Orthorhombic Ti4CoNi3 from first principles

This crystal was modelled from Zr4CoNi3 (Pmm2) by replacing Zr by Ti.

The geometry is from r2SCAN (VASP, 450 eV cutoff) under symmetry constraints. Single-point runs followed with SG4 (VASP). Values from PBEsol (VASP) and the machine-learned potential MACE-MPA-0 follow a separate relaxation.

Computing times, on virtual CPUs of a shared Intel Xeon server
Method | k-points | One run
r2SCAN (VASP) | 12×10×4 | 2.4 min on 16 CPUs
PBEsol (VASP) | 12×10×4 | 2.1 min on 4 CPUs
SG4 (VASP) | 12×10×4 | 7.2 min on 1 CPU
MACE-MPA-0 | n/a | under 1 s on 1 CPU
One run is the wall time to compute the 8-atom cell from scratch, at fixed geometry with those k-points, plus any analysis of its bands, orbitals and charges, which differs between methods.

The properties listed below are for a state with no moment on Co or Ni. SG4 is a GGA for solids, built on the semiclassical atom's expansion to fourth order. The density of states is a broadened average over interpolated bands, and can be 20% or more from the value at the Fermi level itself. A review of the runs doubts the density of states, as the average over energy may be far from the value at the Fermi level itself, and can even change the other way.

Method | Formation energy (eV/atom) | Volume per atom (Å³) | Bulk modulus (GPa) | Density of states at E_F (states/eV per atom)
r2SCAN | −0.376 | 13.40 | n/a | 0.72
PBEsol | −0.410 | 13.12 | n/a | 0.80
MACE-MPA-0 | −0.387 | 13.67 | 138 | n/a
SG4 | n/a | n/a | n/a | 0.81

It has no band gap in r2SCAN.

At 0 K, MACE-MPA-0 finds no imaginary vibration in a supercell of 64 atoms.

{"space_group": "Pmm2 (No. 25)", "abc_angstrom": [2.878, 3.994, 9.327], "angles": [90, 90, 90], "sites": [["Co", "1a", 0, 0, 0.733], ["Ni", "1b", 0, 0.5, 0.5559], ["Ni", "1c", 0.5, 0, 0.2291], ["Ni", "1d", 0.5, 0.5, 0.0605], ["Ti", "1a", 0, 0, 0.9962], ["Ti", "1b", 0, 0.5, 0.2867], ["Ti", "1c", 0.5, 0, 0.5066], ["Ti", "1d", 0.5, 0.5, 0.7864]]}